Relaxed structures: ZrNbC2

A uniaxial stress strained ZrNbC2 along [0001]. Positive strain is tensile. Indices refer to the conventional cell of the ordered crystal (R-3m). On the cubic axes of the simpler crystal in which Zr and Nb aren't told apart, [0001] is of the type <111>. The atoms and the rest of the lattice relaxed, so that the only stress is the imposed one.

ZrNbC2 (R-3m), -1.5% uniaxial strain along [0001], relaxed in PBE (GPAW):
{"group": "R-3m", "cell": {"a": 3.247, "c": 15.681}, "sites": [["C", "6c", 0, 0, 0.2462], ["Nb", "3b", 0, 0, 0.5], ["Zr", "3a", 0, 0, 0]]}

ZrNbC2 (R-3m), -0.75% uniaxial strain along [0001], relaxed in PBE (GPAW):
{"group": "R-3m", "cell": {"a": 3.241, "c": 15.8}, "sites": [["C", "6c", 0, 0, 0.2462], ["Nb", "3b", 0, 0, 0.5], ["Zr", "3a", 0, 0, 0]]}

ZrNbC2 (R-3m), +0.75% uniaxial strain along [0001], relaxed in PBE (GPAW):
{"group": "R-3m", "cell": {"a": 3.229, "c": 16.039}, "sites": [["C", "6c", 0, 0, 0.2461], ["Nb", "3b", 0, 0, 0.5], ["Zr", "3a", 0, 0, 0]]}

ZrNbC2 (R-3m), +1.5% uniaxial strain along [0001], relaxed in PBE (GPAW):
{"group": "R-3m", "cell": {"a": 3.224, "c": 16.158}, "sites": [["C", "6c", 0, 0, 0.2461], ["Nb", "3b", 0, 0, 0.5], ["Zr", "3a", 0, 0, 0]]}

ZrNbC2 (R-3m), +1.5% uniaxial strain along [0001], other dimensions held, relaxed in PBE (GPAW):
{"group": "R-3m", "cell": {"a": 3.235, "c": 16.158}, "sites": [["C", "6c", 0, 0, 0.2461], ["Nb", "3b", 0, 0, 0.5], ["Zr", "3a", 0, 0, 0]]}
